Relaxed structures: NbSe4

Films of NbSe4 with (100) faces were cut to different thicknesses. Each has the bulk's composition, and bare surfaces. The in-plane lattice was held at the bulk's, and all atoms relaxed.

NbSe4 (P4/mcc), relaxed in PBEsol:
{"group": "P4/mcc", "cell": {"a": 5.877, "c": 6.365}, "sites": [["Nb", "2a", 0, 0, 0.25], ["Se", "8m", 0.1386, 0.3361, 0]]}

The (100) surface of NbSe4 (P4/mcc), 5.9 Å film, relaxed in PBEsol:
10
Lattice="5.8759 0.0004 0 -0.0006 6.3647 0 0 0 16.9545" pbc="T T F"
Se 5.447 0.001 6.426
Se 0.435 3.183 6.424
Se 1.773 0.001 7.299
Se 4.107 3.184 7.298
Nb 0.003 1.595 8.477
Nb 0.002 4.772 8.477
Se 4.109 0.001 9.655
Se 1.774 3.184 9.656
Se 0.434 0.001 10.528
Se 5.446 3.184 10.531

The (100) surface of NbSe4 (P4/mcc), 11.8 Å film, relaxed in PBEsol:
20
Lattice="5.8759 0.0004 0 -0.0006 6.3647 0 0 0 22.8303" pbc="T T F"
Se 5.391 0.002 6.585
Se 0.494 3.184 6.585
Se 1.885 0.002 7.569
Se 3.999 3.184 7.569
Nb 0.004 1.593 8.594
Nb 0.004 4.775 8.594
Se 3.871 0.002 9.344
Se 2.013 3.184 9.344
Se 0.904 0.002 10.568
Se 4.98 3.184 10.568
Se 4.98 0.002 12.262
Se 0.904 3.184 12.262
Se 2.013 0.002 13.487
Se 3.871 3.184 13.487
Nb 0.004 1.593 14.236
Nb 0.004 4.775 14.236
Se 4 0.002 15.262
Se 1.885 3.184 15.261
Se 0.494 0.002 16.245
Se 5.39 3.184 16.245

The (100) surface of NbSe4 (P4/mcc), 17.6 Å film, relaxed in PBEsol:
30
Lattice="5.8759 0.0004 0 -0.0006 6.3647 0 0 0 28.7062" pbc="T T F"
Se 5.433 0.002 6.573
Se 0.454 3.184 6.573
Se 1.9 0.002 7.594
Se 3.987 3.185 7.594
Nb 0.006 1.593 8.596
Nb 0.005 4.776 8.596
Se 3.898 0.002 9.377
Se 1.989 3.185 9.377
Se 0.948 0.002 10.548
Se 4.939 3.185 10.548
Se 5.096 0.002 12.345
Se 0.791 3.184 12.345
Se 1.977 0.002 13.536
Se 3.91 3.185 13.536
Nb 0.006 1.593 14.353
Nb 0.005 4.776 14.353
Se 3.91 0.002 15.17
Se 1.977 3.185 15.17
Se 0.791 0.002 16.361
Se 5.096 3.185 16.361
Se 4.939 0.002 18.158
Se 0.948 3.184 18.158
Se 1.99 0.002 19.329
Se 3.898 3.185 19.329
Nb 0.006 1.593 20.11
Nb 0.005 4.776 20.11
Se 3.987 0.002 21.113
Se 1.9 3.185 21.113
Se 0.454 0.002 22.133
Se 5.433 3.185 22.133
